Relaxed structures: Ba2LiReO6

In Ba2LiReO6, a fraction x of the Ba atoms was replaced by Sr. Every composition used one cell of 10 atoms with 2 of these sites, and the atoms and the lattice relaxed.

Ba2LiReO6 (Fm-3m), relaxed in PBE (VASP):
{"group": "Fm-3m", "cell": {"a": 8.192}, "sites": [["Ba", "8c", 0.25, 0.25, 0.25], ["Li", "4a", 0, 0, 0], ["O", "24e", 0, 0, 0.2671], ["Re", "4b", 0, 0, 0.5]]}

Ba2LiReO6 (Fm-3m), relaxed in LDA (SIESTA):
{"group": "Fm-3m", "cell": {"a": 7.981}, "sites": [["Ba", "8c", 0.25, 0.25, 0.25], ["Li", "4a", 0, 0, 0], ["O", "24e", 0, 0, 0.2648], ["Re", "4b", 0, 0, 0.5]]}

BaSrLiReO6 (F-43m), relaxed in PBEsol (Quantum ESPRESSO):
{"group": "F-43m", "cell": {"a": 7.955}, "sites": [["Ba", "4c", 0.25, 0.25, 0.25], ["Li", "4a", 0, 0, 0], ["O", "24f", 0, 0, 0.2636], ["Re", "4b", 0, 0, 0.5], ["Sr", "4d", 0.25, 0.25, 0.75]]}

BaSrLiReO6 (F-43m), relaxed in LDA (SIESTA):
{"group": "F-43m", "cell": {"a": 7.859}, "sites": [["Ba", "4c", 0.25, 0.25, 0.25], ["Li", "4a", 0, 0, 0], ["O", "24f", 0, 0, 0.2617], ["Re", "4b", 0, 0, 0.5], ["Sr", "4d", 0.25, 0.25, 0.75]]}

Sr2LiReO6 (Fm-3m), unstable to distortion according to a learned potential, relaxed in PBE (VASP):
{"group": "Fm-3m", "cell": {"a": 7.946}, "sites": [["Li", "4a", 0, 0, 0], ["O", "24e", 0, 0, 0.2611], ["Re", "4b", 0, 0, 0.5], ["Sr", "8c", 0.25, 0.25, 0.25]]}

Sr2LiReO6 (Fm-3m), unstable to distortion according to a learned potential, relaxed in LDA (SIESTA):
{"group": "Fm-3m", "cell": {"a": 7.722}, "sites": [["Li", "4a", 0, 0, 0], ["O", "24e", 0, 0, 0.2583], ["Re", "4b", 0, 0, 0.5], ["Sr", "8c", 0.25, 0.25, 0.25]]}
